Trigonal K2SrSnBr6 from first principles

The starting structure is a calculated one from the Alexandria database (agm004954871).

The geometry is from r2SCAN (our DFT code, 500 eV cutoff) under symmetry constraints. Values from PBEsol (our DFT code) and the machine-learned potential SevenNet-l3i5 follow a separate relaxation.

Computing times, on virtual CPUs of a shared AMD EPYC server
Method | k-points | One run
r2SCAN (our DFT code) | 4×4×4 | 62 s on 1 CPU
r2SCAN (VASP) | 4×4×4 | not given
PBEsol (our DFT code) | 4×4×4 | 34 s on 1 CPU
mBEEF (VASP) | 4×4×4 | not given
rSCAN (VASP) | 4×4×4 | not given
DSH (our DFT code) | 2×2×2 | 52 s on 1 CPU
HSE06 (our DFT code) | 2×2×2 | 39 s on 1 CPU
HSE06 (VASP) | 2×2×2 | not given
SevenNet-l3i5 | n/a | under 1 s on 1 CPU
One run is the wall time to compute the 10-atom cell from scratch, at fixed geometry with those k-points, plus any analysis of its bands, orbitals and charges, which differs between methods. One run of DSH (our DFT code) leaves out the run for its permittivity. Semilocal runs correct the energies, forces and stresses of HSE06 (our DFT code) for a coarse k-mesh, and a single run's time leaves them out.

The formation energy's elemental references include the Br2 molecule.

Property | Method and value
Formation energy (eV/atom) | r2SCAN gives −1.864, PBEsol gives −1.690, SevenNet-l3i5 gives −1.682
Bulk modulus (GPa) | PBEsol gives 19, SevenNet-l3i5 gives 17
Shear modulus (GPa) | PBEsol gives 6, SevenNet-l3i5 gives 6

At 0 K, PBEsol finds no imaginary vibration at the zone centre.

The crystal is trigonal (R3). Its primitive cell in extended XYZ format, in Å:
10
Lattice="4.0168 2.3191 6.7925 -4.0168 2.3191 6.7925 0 -4.6382 6.7925" pbc="T T T"
K 0 0 0.007
K 0 0 10.205
Br -1.467 2.75 11.193
Br 3.115 -0.105 11.193
Br -1.648 -2.645 11.193
Br 1.429 -1.858 7.758
Br -2.324 -0.308 7.758
Br 0.895 2.167 7.758
Sr 0 0 16.065
Sn 0 0 5.901

K has 6 Br at 3.27 to 3.39 Å; Sr has 6 Br at 3.03 to 3.07 Å; Sn has 6 Br at 2.99 Å.